Relaxed structures: InGaS3

A uniaxial stress strained InGaS3 along [001]. Positive strain is tensile. The atoms and the rest of the lattice relaxed, so that the only stress is the imposed one.

InGaS3 (Cmc21), -1% uniaxial strain along [001], relaxed in r2SCAN+D3(BJ) (VASP):
{"group": "Cmc2_1", "cell": {"a": 3.771, "b": 19.249, "c": 6.092}, "sites": [["Ga", "4a", 0, 0.3861, 0.944], ["In", "4a", 0, 0.1668, 0.9994], ["S", "4a", 0, 0.0643, 0.2932], ["S", "4a", 0, 0.28, 0.7607], ["S", "4a", 0, 0.3974, 0.3071]]}

InGaS3 (Cmc21), -1% uniaxial strain along [001], relaxed in rev-vdW-DF2 (VASP):
{"group": "Cmc2_1", "cell": {"a": 3.798, "b": 19.239, "c": 6.13}, "sites": [["Ga", "4a", 0, 0.3868, 0.945], ["In", "4a", 0, 0.166, 0.9984], ["S", "4a", 0, 0.0628, 0.2924], ["S", "4a", 0, 0.28, 0.7597], ["S", "4a", 0, 0.3999, 0.3089]]}

InGaS3 (Cmc21), -0.5% uniaxial strain along [001], relaxed in r2SCAN+D3(BJ) (VASP):
{"group": "Cmc2_1", "cell": {"a": 3.767, "b": 19.226, "c": 6.123}, "sites": [["Ga", "4a", 0, 0.3858, 0.9443], ["In", "4a", 0, 0.1667, 0.9998], ["S", "4a", 0, 0.0644, 0.2937], ["S", "4a", 0, 0.2798, 0.7604], ["S", "4a", 0, 0.3972, 0.3062]]}

InGaS3 (Cmc21), -0.5% uniaxial strain along [001], relaxed in rev-vdW-DF2 (VASP):
{"group": "Cmc2_1", "cell": {"a": 3.794, "b": 19.221, "c": 6.161}, "sites": [["Ga", "4a", 0, 0.3865, 0.9453], ["In", "4a", 0, 0.1659, 0.9988], ["S", "4a", 0, 0.0629, 0.2929], ["S", "4a", 0, 0.2799, 0.7594], ["S", "4a", 0, 0.3997, 0.3079]]}

InGaS3 (Cmc21), +0.5% uniaxial strain along [001], relaxed in r2SCAN+D3(BJ) (VASP):
{"group": "Cmc2_1", "cell": {"a": 3.758, "b": 19.182, "c": 6.184}, "sites": [["Ga", "4a", 0, 0.3854, 0.9449], ["In", "4a", 0, 0.1664, 0.0006], ["S", "4a", 0, 0.0645, 0.2947], ["S", "4a", 0, 0.2796, 0.7598], ["S", "4a", 0, 0.3968, 0.3044]]}

InGaS3 (Cmc21), +0.5% uniaxial strain along [001], relaxed in rev-vdW-DF2 (VASP):
{"group": "Cmc2_1", "cell": {"a": 3.785, "b": 19.194, "c": 6.223}, "sites": [["Ga", "4a", 0, 0.3858, 0.9458], ["In", "4a", 0, 0.1657, 0.9996], ["S", "4a", 0, 0.0632, 0.2941], ["S", "4a", 0, 0.2796, 0.7589], ["S", "4a", 0, 0.3992, 0.3061]]}

InGaS3 (Cmc21), +1% uniaxial strain along [001], relaxed in r2SCAN+D3(BJ) (VASP):
{"group": "Cmc2_1", "cell": {"a": 3.754, "b": 19.162, "c": 6.215}, "sites": [["Ga", "4a", 0, 0.3852, 0.9452], ["In", "4a", 0, 0.1663, 0.0009], ["S", "4a", 0, 0.0646, 0.2952], ["S", "4a", 0, 0.2796, 0.7596], ["S", "4a", 0, 0.3966, 0.3036]]}

InGaS3 (Cmc21), +1% uniaxial strain along [001], relaxed in rev-vdW-DF2 (VASP):
{"group": "Cmc2_1", "cell": {"a": 3.781, "b": 19.173, "c": 6.254}, "sites": [["Ga", "4a", 0, 0.3856, 0.9461], ["In", "4a", 0, 0.1656, 0], ["S", "4a", 0, 0.0633, 0.2946], ["S", "4a", 0, 0.2795, 0.7586], ["S", "4a", 0, 0.399, 0.3052]]}

InGaS3 (Cmc21), +1% uniaxial strain along [001], other dimensions held, relaxed in r2SCAN+D3(BJ) (VASP):
{"group": "Cmc2_1", "cell": {"a": 3.763, "b": 19.202, "c": 6.215}, "sites": [["Ga", "4a", 0, 0.385, 0.9451], ["In", "4a", 0, 0.1665, 0.0008], ["S", "4a", 0, 0.065, 0.2953], ["S", "4a", 0, 0.2796, 0.7594], ["S", "4a", 0, 0.3962, 0.3037]]}

InGaS3 (Cmc21), +1% uniaxial strain along [001], other dimensions held, relaxed in rev-vdW-DF2 (VASP):
{"group": "Cmc2_1", "cell": {"a": 3.789, "b": 19.206, "c": 6.254}, "sites": [["Ga", "4a", 0, 0.3853, 0.554], ["In", "4a", 0, 0.1657, 0.5001], ["S", "4a", 0, 0.0637, 0.2052], ["S", "4a", 0, 0.2794, 0.7416], ["S", "4a", 0, 0.3987, 0.1947]]}
